Crystal record: Hf6AlGa2N3 (C2/m)

This crystal was derived from Zr2GaN (R-3m) by replacing 33.3% of the Ga by Al in an ordered pattern, then replacing Zr by Hf.

r2SCAN: meta-GGA DFT (our DFT code), gave the structure
HSE06: hybrid DFT (our DFT code), relaxed for itself
PBEsol: plane-wave DFT (our DFT code), relaxed for itself
HISS+SOC: hybrid DFT (our DFT code), at the r2SCAN geometry

Computing times, on virtual CPUs of a shared AMD EPYC server
Method | k-points | One run
r2SCAN (our DFT code) | 7×7×5 | 2.5 min on 1 CPU
r2SCAN (VASP) | 7×7×5 | not given
PBEsol (our DFT code) | 7×7×5 | 1.7 min on 1 CPU
r2SCAN+SOC (our DFT code) | 7×7×5 | 2.8 min on 4 CPUs
HISS+SOC (our DFT code) | 7×7×5 | 8.2 min on 16 CPUs
HSE06 (our DFT code) | 7×7×5 | 78 s on 12 CPUs
One run is the wall time to compute the 12-atom cell from scratch, at fixed geometry with those k-points, plus any analysis of its bands, orbitals and charges, which differs between methods.

HSE06 tends to make a metal's bands too wide and its moments too large, so a GGA is often nearer to measurement. HISS+SOC tends to make a metal's bands too wide and its moments too large, so a GGA is often nearer to measurement. HISS is a doubly range-separated hybrid on PBE, with exact exchange only at middle range. The density of states is a broadened average over interpolated bands, and can be 20% or more from the value at the Fermi level itself.

Monoclinic, C2/m (No. 12), with a = 5.527 Å, b = 9.576 Å, c = 7.255 Å, β = 104.7°
N 2d (0, 1/2, 1/2), 4h (0, 0.166, 1/2)
Al 2a (0, 0, 0)
Ga 4g (0, 0.333, 0)
Hf 8j (0.273, 0.167, 0.319), 4i (0.228, 0, 0.681)

Property | Method and value
Formation energy (eV/atom) | r2SCAN gives −1.137, HSE06 gives −1.094, PBEsol gives −1.148
Volume per atom (Å³) | r2SCAN gives 15.47, HSE06 gives 15.54, PBEsol gives 15.24
Bulk modulus (GPa) | PBEsol gives 163
Density of states within 0.4 eV of E_F (states/eV per atom) | r2SCAN gives 0.33, HSE06 gives 0.29, PBEsol gives 0.34, HISS+SOC gives 0.28
Shear modulus (GPa) | PBEsol gives 93
Debye temperature from elasticity (K) | PBEsol gives 377
Highest phonon at Γ (cm⁻¹) | PBEsol gives 551

It has no band gap in r2SCAN, and the states at the Fermi level are mainly Hf d. It has none in HISS+SOC or HSE06 either.

At 0 K, PBEsol finds no imaginary vibration at the zone centre.